Crystal record: SrHfAu8Sb4 (C2/m)

This crystal was built from BaHfAu8Sb4 (C2/m; itself made from EuAg4Sb2 by substitution) by replacing Ba by Sr.

We optimised the atoms and lattice with plane-wave PBE in VASP, keeping the symmetry. For comparison we relaxed it with the machine-learned potential PET-OMAD-S.

Computing times, on virtual CPUs of a shared server
Method | k-points | One run
PBE (VASP) | 6×6×4 | 3.4 min on 8 CPUs
rSCAN (VASP) | 6×6×4 | 6 min on 16 CPUs
PET-OMAD-S | n/a | under 1 s on 1 CPU
One run is the wall time to compute the 14-atom cell from scratch, at fixed geometry with those k-points, plus any analysis of its bands, orbitals and charges, which differs between methods.

A machine-learned potential finds that this structure, once disturbed, distorts and gains at least 71 meV per atom. The density of states is a broadened average over interpolated bands, and can be 20% or more from the value at the Fermi level itself.

{"space_group": "C2/m (No. 12)", "abc_angstrom": [15.14, 5.375, 7.747], "angles": [90, 90.02, 90], "sites": [["Sb", "4i", 0.1214, 0, 0.8202], ["Sb", "4i", 0.3992, 0, 0.472], ["Sr", "2b", 0, 0.5, 0], ["Hf", "2c", 0, 0, 0.5], ["Au", "4i", 0.6906, 0, 0.2096], ["Au", "4i", 0.2045, 0, 0.4705], ["Au", "4i", 0.0956, 0, 0.1841], ["Au", "4i", 0.3045, 0, 0.1485]]}

At 0 K, PET-OMAD-S finds it unstable against strain.

Formation energy (eV/atom): PBE gives −0.177, PET-OMAD-S gives −0.166
Volume per atom (Å³): PBE gives 22.51, PET-OMAD-S gives 21.02
Density of states within 0.4 eV of E_F (states/eV per atom): PBE gives 0.42

It has no band gap in PBE.